Relaxed structures: In2GaAlN4

Biaxial strain was applied to In2GaAlN4 in the (001) plane. Positive strain is tensile. The atoms and the rest of the lattice relaxed, so that the only stress is the imposed one.

In2GaAlN4 (I-4), relaxed in PBE+D3 (CP2K):
{"group": "I-4", "cell": {"a": 4.775, "c": 9.346}, "sites": [["Al", "2c", 0, 0.5, 0.25], ["Ga", "2a", 0, 0, 0], ["In", "2b", 0, 0, 0.5], ["In", "2d", 0, 0.5, 0.75], ["N", "8g", 0.207, 0.2566, 0.1281]]}

In2GaAlN4 (I-4), -1.5% biaxial strain in the (001) plane, relaxed in PBEsol (VASP):
{"group": "I-4", "cell": {"a": 4.661, "c": 9.451}, "sites": [["Al", "2c", 0, 0.5, 0.25], ["Ga", "2a", 0, 0, 0], ["In", "2b", 0, 0, 0.5], ["In", "2d", 0, 0.5, 0.75], ["N", "8g", 0.208, 0.2551, 0.1274]]}

In2GaAlN4 (I-4), -1.5% biaxial strain in the (001) plane, relaxed in PBE+D3 (CP2K):
{"group": "I-4", "cell": {"a": 4.703, "c": 9.512}, "sites": [["Al", "2c", 0, 0.5, 0.25], ["Ga", "2a", 0, 0, 0], ["In", "2b", 0, 0, 0.5], ["In", "2d", 0, 0.5, 0.75], ["N", "8g", 0.2067, 0.2567, 0.1281]]}

In2GaAlN4 (I-4), +1.5% biaxial strain in the (001) plane, relaxed in PBEsol (VASP):
{"group": "I-4", "cell": {"a": 4.803, "c": 9.099}, "sites": [["Al", "2c", 0, 0.5, 0.25], ["Ga", "2a", 0, 0, 0], ["In", "2b", 0, 0, 0.5], ["In", "2d", 0, 0.5, 0.75], ["N", "8g", 0.2087, 0.255, 0.1276]]}

In2GaAlN4 (I-4), +1.5% biaxial strain in the (001) plane, relaxed in PBE+D3 (CP2K):
{"group": "I-4", "cell": {"a": 4.846, "c": 9.172}, "sites": [["Al", "2c", 0, 0.5, 0.25], ["Ga", "2a", 0, 0, 0], ["In", "2b", 0, 0, 0.5], ["In", "2d", 0, 0.5, 0.75], ["N", "8g", 0.2073, 0.2565, 0.1282]]}

In2GaAlN4 (I-4), +3% biaxial strain in the (001) plane, relaxed in PBEsol (VASP):
{"group": "I-4", "cell": {"a": 4.874, "c": 8.91}, "sites": [["Al", "2c", 0, 0.5, 0.25], ["Ga", "2a", 0, 0, 0], ["In", "2b", 0, 0, 0.5], ["In", "2d", 0, 0.5, 0.75], ["N", "8g", 0.2091, 0.2549, 0.1277]]}

In2GaAlN4 (I-4), +3% biaxial strain in the (001) plane, relaxed in PBE+D3 (CP2K):
{"group": "I-4", "cell": {"a": 4.918, "c": 8.99}, "sites": [["Al", "2c", 0, 0.5, 0.25], ["Ga", "2a", 0, 0, 0], ["In", "2b", 0, 0, 0.5], ["In", "2d", 0, 0.5, 0.75], ["N", "8g", 0.2076, 0.2565, 0.1284]]}

In2GaAlN4 (I-4), +3% biaxial strain in the (001) plane, other dimensions held, relaxed in PBEsol (VASP):
{"group": "I-4", "cell": {"a": 4.874, "c": 9.28}, "sites": [["Al", "2c", 0, 0.5, 0.25], ["Ga", "2a", 0, 0, 0], ["In", "2b", 0, 0, 0.5], ["In", "2d", 0, 0.5, 0.75], ["N", "8g", 0.2089, 0.2551, 0.1276]]}

In2GaAlN4 (I-4), +3% biaxial strain in the (001) plane, other dimensions held, relaxed in PBE+D3 (CP2K):
{"group": "I-4", "cell": {"a": 4.918, "c": 9.346}, "sites": [["Al", "2c", 0, 0.5, 0.25], ["Ga", "2a", 0, 0, 0], ["In", "2b", 0, 0, 0.5], ["In", "2d", 0, 0.5, 0.75], ["N", "8g", 0.2075, 0.2566, 0.1283]]}
